C18H10Cl2O2Te2 (P21/c)

C18H10Cl2O2Te2 was built from C18H10Cl2O2S2 (P21/c) by replacing S by Te.

Structure relaxed by HSE06+D3 in the program VASP. Relaxed separately: r2SCAN+D3(BJ) (our DFT code).

Computing times, on virtual CPUs of a shared AMD EPYC server
Method | k-points | One run
HSE06+D3 (VASP) | 4×2×2 | not given
r2SCAN+D3(BJ) (our DFT code) | 5×2×2 | 2.9 min on 6 CPUs
mTASK (VASP) | 5×2×2 | not given
r2SCAN+D4 (our DFT code) | 5×2×2 | 75 s on 8 CPUs
DSH (our DFT code) | 3×1×1 | 98 s on 2 CPUs
One run is the wall time to compute the 68-atom cell from scratch, at fixed geometry with those k-points, plus any analysis of its bands, orbitals and charges, which differs between methods. One run of DSH (our DFT code) leaves out the run for its permittivity. Semilocal runs correct the energies, forces and stresses of HSE06+D3 (VASP) for a coarse k-mesh, and a single run's time leaves them out.

The cell's proportions changed by 29% as it relaxed. Spin-orbit coupling is left out of the properties listed below, though the crystal holds Te. The formation energy's elemental references include diamond-cubic C. HSE06+D3 (VASP): In tests on layered crystals, this functional mostly had a layer's own lattice within 1%, but put the layers 2 to 3% too far apart. The HSE06+D3 k-mesh is coarse, which can put its gap about 0.05 eV off.

data_C18H10Cl2O2Te2
_symmetry_space_group_name_H-M 'P21/c'
_symmetry_Int_Tables_number 14
_cell_length_a 4.305
_cell_length_b 17.559
_cell_length_c 11.401
_cell_angle_alpha 90
_cell_angle_beta 90.77
_cell_angle_gamma 90
loop_
_atom_site_label
_atom_site_fract_x
_atom_site_fract_y
_atom_site_fract_z
H1 0.3507 0.0109 0.3913
H2 0.6191 0.2679 0.1302
H3 0.3565 0.2045 0.2743
H4 0.0342 0.2514 0.3372
H5 0.3859 0.2484 0.4144
C1 0.3985 0.4643 0.2551
C2 0.5722 0.4604 0.1542
C3 0.3824 0.3257 0.2689
C4 0.5557 0.3225 0.1671
C5 0.3044 0.3979 0.3135
C6 0.0778 0.4903 0.4516
C7 0.6486 0.3889 0.1117
C8 0.2852 0.2533 0.3264
C9 0.1265 0.4098 0.4207
O1 0.0188 0.3595 0.4842
Te1 0.7445 0.0671 0.1651
Cl1 0.1397 0.6177 0.0144

Property | HSE06+D3 | r2SCAN+D3(BJ)
Band gap (eV) | 1.69 | 1.13
Formation energy (eV/atom) | n/a | −0.097
Volume per atom (Å³) | 12.67 | 12.15
Harmonic-mean electron mass (m_e) | n/a | 3.035

In HSE06+D3 the valence edge is mainly Te p; the conduction edge is mainly C p and O p. The hybrid DSH in our DFT code disagrees on the band gap, giving 2.56 eV. rVV10 in our DFT code disagrees on the harmonic-mean electron mass, giving 2.193 m_e. The machine-learned potential SevenNet-0+D3(BJ) has no result, as it relaxes the crystal to another structure.

At 0 K, rVV10 in our DFT code finds no imaginary vibration at the zone centre.